Crystal record: Y2Ga3N5 (Imm2)

Y2Ga3N5 was modelled from Sc2Al3N5 (Imm2; itself made from AlN by substitution) by replacing Al by Ga, then replacing Sc by Y.

Method
Structure relaxed by PBEsol in a DFT program. Relaxed separately: the hybrid HSE06 and the machine-learned potential PET-MAD-S 1.6.

Computing times, on virtual CPUs of a shared AMD EPYC server
Method | k-points | One run
PBEsol | 9×9×9 | 88 s on 1 CPU
r2SCAN | 9×9×9 | 69 s on 1 CPU
HSE06 | 9×9×9 | 1.8 min on 12 CPUs
PET-MAD-S 1.6 | n/a | under 1 s on 1 CPU
One run is the wall time to compute the 10-atom cell from scratch, at fixed geometry with those k-points, plus any analysis of its bands, orbitals and charges, which differs between methods.

The cell's proportions changed by 46% as it relaxed.

Properties
Property | Method and value
Band gap (eV) | PBEsol gives 0.88, HSE06 gives 1.97
Formation energy (eV/atom) | PBEsol gives −0.895, HSE06 gives −0.864, PET-MAD-S 1.6 gives −1.019
Volume per atom (Å³) | PBEsol gives 12.61, HSE06 gives 12.75, PET-MAD-S 1.6 gives 12.73
Bulk modulus (GPa) | PBEsol gives 145, PET-MAD-S 1.6 gives 154
Harmonic-mean electron mass (m_e) | HSE06 gives 0.806
Harmonic-mean hole mass (m_e) | HSE06 gives 0.84

In PBEsol the gap is nearly direct; the valence edge is mainly N p; the conduction edge is mainly Y d.

Stability
At 0 K, PBEsol finds no imaginary vibration at the zone centre.

Structure
The crystal is orthorhombic (Imm2). Its primitive cell in extended XYZ format, in Å:
10
Lattice="-3.426 0 0 0 0 -3.7154 1.713 -9.9093 -1.8577" pbc="T T T"
N -1.713 0 -0.86
N 0 -1.675 -2.739
N -1.713 -3.768 -1.354
N 0 -6.141 -3.212
N -1.713 -8.234 -4.597
Ga 0 0 -3.645
Ga -1.713 -1.73 -1.794
Ga 0 -8.179 -3.652
Y 0 -3.785 -3.47
Y -1.713 -6.125 -1.613

Y has 6 N at 2.23 to 2.72 Å; Ga has 4 N at 1.90 to 2.08 Å.